Relaxed structures: ThCoSi3

Films of ThCoSi3 with (100) faces were cut to different thicknesses. Each has the bulk's composition, and bare surfaces. Indices refer to the conventional cell of the ordered crystal (I4mm). The in-plane lattice was held at the bulk's, and all atoms relaxed.

The (100) surface of ThCoSi3 (I4mm), 6.2 Å film, relaxed in r2SCAN:
15
Lattice="4.1591 0 0 0 9.4375 0 0 0 17.1332" pbc="T T F"
Si 0 2.428 6.435
Si 2.08 8.692 6.394
Si 0 7.216 6.465
Co 2.08 1.52 6.65
Th 2.08 4.758 6.607
Th 0 0.067 8.567
Si 2.08 2.497 8.567
Si 0 4.029 8.567
Co 0 6.273 8.567
Si 2.08 7.224 8.567
Co 2.08 1.52 10.483
Th 2.08 4.758 10.526
Si 0 2.428 10.698
Si 0 7.216 10.668
Si 2.08 8.692 10.739

The (100) surface of ThCoSi3 (I4mm), 6.2 Å film, relaxed in PBEsol:
15
Lattice="4.1332 0 0 0 9.3836 0 0 0 17.1332" pbc="T T F"
Si 0 2.422 6.444
Si 2.067 8.638 6.404
Si 0 7.163 6.473
Co 2.067 1.505 6.65
Th 2.067 4.749 6.624
Th 0 0.072 8.567
Si 2.067 2.482 8.567
Si 0 3.998 8.567
Co 0 6.232 8.567
Si 2.067 7.186 8.567
Co 2.067 1.505 10.483
Th 2.067 4.749 10.509
Si 0 2.422 10.689
Si 0 7.163 10.66
Si 2.067 8.638 10.729

The (100) surface of ThCoSi3 (I4mm), 6.2 Å film, relaxed in r2SCAN+rVV10:
15
Lattice="4.1491 0 0 0 9.4181 0 0 0 17.1332" pbc="T T F"
Si 0 2.421 6.429
Si 2.075 8.677 6.391
Si 0 7.2 6.465
Th 2.075 4.75 6.608
Co 2.075 1.516 6.65
Th 0 0.068 8.567
Si 2.075 2.491 8.567
Si 0 4.018 8.567
Co 0 6.26 8.567
Si 2.075 7.211 8.567
Co 2.075 1.516 10.483
Th 2.075 4.75 10.525
Si 0 2.421 10.704
Si 0 7.2 10.668
Si 2.075 8.677 10.742

The (100) surface of ThCoSi3 (I4mm), 8.3 Å film, relaxed in r2SCAN:
20
Lattice="4.1591 0 0 0 9.4375 0 0 0 19.1998" pbc="T T F"
Si 0 2.425 6.441
Si 2.08 8.658 6.395
Si 0 7.187 6.466
Th 2.08 4.746 6.616
Co 2.08 1.498 6.668
Th 0 0.069 8.51
Si 2.08 2.506 8.585
Si 0 4.045 8.554
Co 0 6.284 8.606
Si 2.08 7.222 8.555
Co 2.08 1.565 10.593
Si 0 2.503 10.645
Si 0 7.224 10.615
Si 2.08 8.764 10.646
Th 2.08 4.788 10.69
Co 0 6.217 12.532
Th 0 0.027 12.584
Si 2.08 2.468 12.734
Si 0 3.939 12.805
Si 2.08 7.144 12.758

The (100) surface of ThCoSi3 (I4mm), 8.3 Å film, relaxed in PBEsol:
20
Lattice="4.1332 0 0 0 9.3836 0 0 0 19.1998" pbc="T T F"
Si 2.067 8.605 6.408
Si 0 2.422 6.459
Si 0 7.134 6.477
Th 2.067 4.737 6.642
Co 2.067 1.483 6.677
Th 0 0.08 8.515
Si 2.067 2.492 8.593
Si 0 4.014 8.565
Co 0 6.24 8.607
Si 2.067 7.179 8.566
Co 2.067 1.548 10.593
Si 0 2.487 10.633
Si 0 7.183 10.607
Si 2.067 8.706 10.635
Th 2.067 4.772 10.685
Co 0 6.175 12.523
Th 0 0.045 12.558
Si 2.067 2.442 12.723
Si 2.067 7.113 12.74
Si 0 3.913 12.792

The (100) surface of ThCoSi3 (I4mm), 8.3 Å film, relaxed in r2SCAN+rVV10:
20
Lattice="4.1491 0 0 0 9.4181 0 0 0 19.1998" pbc="T T F"
Si 0 2.417 6.437
Si 2.075 8.642 6.394
Si 0 7.173 6.468
Th 2.075 4.738 6.618
Co 2.075 1.494 6.671
Th 0 0.072 8.513
Si 2.075 2.501 8.588
Si 0 4.034 8.556
Co 0 6.269 8.606
Si 2.075 7.208 8.558
Co 2.075 1.56 10.594
Si 0 2.499 10.642
Si 0 7.21 10.612
Si 2.075 8.743 10.644
Th 2.075 4.781 10.687
Co 0 6.203 12.529
Th 0 0.028 12.581
Si 2.075 2.464 12.732
Si 0 3.933 12.806
Si 2.075 7.126 12.762

The (100) surface of ThCoSi3 (I4mm), 10.3 Å film, relaxed in r2SCAN:
25
Lattice="4.1591 0 0 0 9.4375 0 0 0 21.2663" pbc="T T F"
Si 0 2.394 6.397
Si 2.08 8.676 6.357
Si 0 7.185 6.456
Th 2.08 4.716 6.605
Co 2.08 1.487 6.673
Th 0 0.056 8.513
Si 0 4.023 8.535
Si 2.08 7.212 8.531
Si 2.08 2.497 8.59
Co 0 6.273 8.599
Co 2.08 1.581 10.633
Si 0 2.511 10.633
Th 2.08 4.814 10.633
Si 0 7.245 10.633
Si 2.08 8.766 10.633
Si 2.08 2.497 12.676
Si 0 4.023 12.732
Co 0 6.273 12.667
Si 2.08 7.212 12.735
Th 0 0.056 12.753
Co 2.08 1.487 14.593
Th 2.08 4.716 14.661
Si 0 7.185 14.811
Si 0 2.394 14.87
Si 2.08 8.676 14.909

The (100) surface of ThCoSi3 (I4mm), 10.3 Å film, relaxed in PBEsol:
25
Lattice="4.1332 0 0 0 9.3836 0 0 0 21.2663" pbc="T T F"
Si 0 2.395 6.429
Si 2.067 8.617 6.382
Si 0 7.131 6.479
Th 2.067 4.714 6.639
Co 2.067 1.473 6.685
Th 0 0.066 8.53
Si 2.067 2.482 8.6
Si 0 3.993 8.55
Co 0 6.231 8.61
Si 2.067 7.17 8.551
Co 2.067 1.565 10.633
Si 0 2.491 10.633
Th 2.067 4.792 10.633
Si 0 7.2 10.633
Si 2.067 8.716 10.633
Th 0 0.066 12.736
Si 2.067 2.482 12.666
Si 0 3.993 12.716
Co 0 6.231 12.656
Si 2.067 7.17 12.716
Co 2.067 1.473 14.581
Th 2.067 4.714 14.628
Si 0 2.395 14.837
Si 0 7.131 14.788
Si 2.067 8.617 14.884

The (100) surface of ThCoSi3 (I4mm), 10.3 Å film, relaxed in r2SCAN+rVV10:
25
Lattice="4.1491 0 0 0 9.4181 0 0 0 21.2663" pbc="T T F"
Si 0 2.388 6.397
Si 2.075 8.658 6.359
Si 0 7.17 6.461
Th 2.075 4.71 6.61
Co 2.075 1.482 6.678
Th 0 0.06 8.518
Si 0 4.013 8.538
Si 2.075 7.198 8.537
Si 2.075 2.492 8.593
Co 0 6.259 8.603
Co 2.075 1.575 10.633
Si 0 2.506 10.633
Th 2.075 4.807 10.633
Si 0 7.23 10.633
Si 2.075 8.746 10.633
Th 0 0.06 12.748
Si 2.075 2.492 12.673
Si 0 4.013 12.728
Co 0 6.259 12.664
Si 2.075 7.198 12.729
Co 2.075 1.482 14.589
Th 2.075 4.71 14.656
Si 0 7.17 14.805
Si 0 2.388 14.869
Si 2.075 8.658 14.907

The (100) surface of ThCoSi3 (I4mm), 12.4 Å film, relaxed in r2SCAN:
30
Lattice="4.1591 0 0 0 9.4375 0 0 0 23.3329" pbc="T T F"
Si 0 2.378 6.414
Si 2.08 8.669 6.356
Si 0 7.189 6.464
Th 2.08 4.719 6.608
Co 2.08 1.484 6.666
Th 0 0.05 8.512
Si 0 4.014 8.528
Si 2.08 7.198 8.535
Si 2.08 2.493 8.591
Co 0 6.262 8.596
Co 2.08 1.575 10.639
Si 0 2.508 10.601
Si 0 7.24 10.621
Si 2.08 8.748 10.617
Th 2.08 4.792 10.652
Th 0 0.073 12.681
Si 2.08 2.521 12.712
Si 0 4.029 12.716
Co 0 6.294 12.694
Si 2.08 7.227 12.732
Co 2.08 1.543 14.737
Si 0 7.212 14.742
Si 0 2.479 14.797
Th 2.08 4.769 14.821
Si 2.08 8.732 14.805
Th 0 0 16.725
Co 0 6.203 16.667
Si 2.08 2.471 16.869
Si 2.08 7.097 16.919
Si 0 3.95 16.977

The (100) surface of ThCoSi3 (I4mm), 12.4 Å film, relaxed in PBEsol:
30
Lattice="4.1332 0 0 0 9.3836 0 0 0 23.3329" pbc="T T F"
Si 2.067 8.611 6.386
Si 0 2.379 6.451
Si 0 7.136 6.49
Th 2.067 4.714 6.646
Co 2.067 1.471 6.685
Th 0 0.06 8.535
Si 0 3.985 8.55
Si 2.067 2.478 8.608
Co 0 6.219 8.611
Si 2.067 7.158 8.558
Co 2.067 1.558 10.646
Si 0 2.488 10.613
Si 0 7.194 10.628
Si 2.067 8.697 10.623
Th 2.067 4.774 10.657
Th 0 0.082 12.676
Si 2.067 2.502 12.705
Si 0 4.005 12.71
Co 0 6.25 12.687
Si 2.067 7.18 12.72
Co 2.067 1.528 14.722
Si 0 7.17 14.725
Si 0 2.466 14.775
Th 2.067 4.752 14.798
Si 2.067 8.677 14.783
Co 0 6.162 16.647
Th 0 0.023 16.687
Si 2.067 2.444 16.843
Si 0 3.919 16.947
Si 2.067 7.071 16.882

The (100) surface of ThCoSi3 (I4mm), 12.4 Å film, relaxed in r2SCAN+rVV10:
30
Lattice="4.1491 0 0 0 9.4181 0 0 0 23.3329" pbc="T T F"
Si 0 2.373 6.417
Si 2.075 8.651 6.361
Si 0 7.175 6.471
Th 2.075 4.713 6.615
Co 2.075 1.48 6.674
Th 0 0.053 8.52
Si 0 4.003 8.534
Si 2.075 7.185 8.544
Si 2.075 2.488 8.597
Co 0 6.247 8.601
Co 2.075 1.569 10.642
Si 0 2.503 10.604
Si 0 7.224 10.623
Si 2.075 8.728 10.62
Th 2.075 4.786 10.654
Th 0 0.077 12.679
Si 2.075 2.515 12.71
Si 0 4.019 12.713
Co 0 6.278 12.691
Si 2.075 7.212 12.729
Co 2.075 1.538 14.732
Si 0 7.197 14.736
Si 0 2.476 14.789
Th 2.075 4.762 14.813
Si 2.075 8.712 14.799
Th 0 0.004 16.718
Co 0 6.189 16.659
Si 2.075 2.465 16.862
Si 2.075 7.082 16.916
Si 0 3.942 16.972
